Monoclinic HgPb2Cl4 from first principles

HgPb2Cl4 was derived from HgPb2Br4 (C2/m) by replacing Br by Cl.

How was it computed?
The geometry is from r2SCAN (our DFT code, 500 eV cutoff) under symmetry constraints. Single-point runs followed with the hybrid HSE06 (VASP). Values from PBEsol (our DFT code) follow a separate relaxation.

Computing times, on virtual CPUs of a shared AMD EPYC server
Method | k-points | One run
r2SCAN (our DFT code) | 6×4×6 | 66 s on 1 CPU
PBEsol (our DFT code) | 6×4×6 | 45 s on 1 CPU
rSCAN (VASP) | 6×4×6 | not given
DD-RSH-CAM (VASP) | 3×2×3 | not given
HSE06 (VASP) | 4×2×4 | not given
One run is the wall time to compute the 7-atom cell from scratch, at fixed geometry with those k-points, plus any analysis of its bands, orbitals and charges, which differs between methods. One run of DD-RSH-CAM (VASP) leaves out the run for its permittivity. Semilocal runs correct the energies, forces and stresses of HSE06 (VASP) for a coarse k-mesh, and a single run's time leaves them out.

Spin-orbit coupling is left out of the properties listed below, though the crystal holds Hg and Pb. The HSE06 k-mesh is coarse, which can put its gap about 0.05 eV off.

What does the calculation predict?
Band gap (eV): r2SCAN gives 2.39, HSE06 gives 2.69, PBEsol gives 1.77
Formation energy (eV/atom): r2SCAN gives −1.117, PBEsol gives −0.945
Volume per atom (Å³): r2SCAN gives 36.36, PBEsol gives 34.47
Bulk modulus (GPa): PBEsol gives 10

In r2SCAN the gap is direct; the valence edge is mainly Hg s and Cl p; the conduction edge is mainly Pb p. The hybrid DD-RSH-CAM in the program VASP disagrees on the band gap, giving 3.39 eV. The hybrid HSE06 in our DFT code has no result, as it relaxes the parent to another structure.

What is known of its stability?
At 0 K, r2SCAN finds no imaginary vibration at the zone centre, though PBEsol finds a vibration that is very soft or unstable.

Where are the atoms?
data_HgPb2Cl4
_symmetry_space_group_name_H-M 'C2/m'
_symmetry_Int_Tables_number 12
_cell_length_a 16.4
_cell_length_b 4.339
_cell_length_c 7.809
_cell_angle_alpha 90
_cell_angle_beta 113.63
_cell_angle_gamma 90
loop_
_atom_site_label
_atom_site_fract_x
_atom_site_fract_y
_atom_site_fract_z
Cl1 0.17 0 0.8083
Cl2 0.351 0 0.6112
Hg1 0 0 0
Pb1 0.228 0 0.2401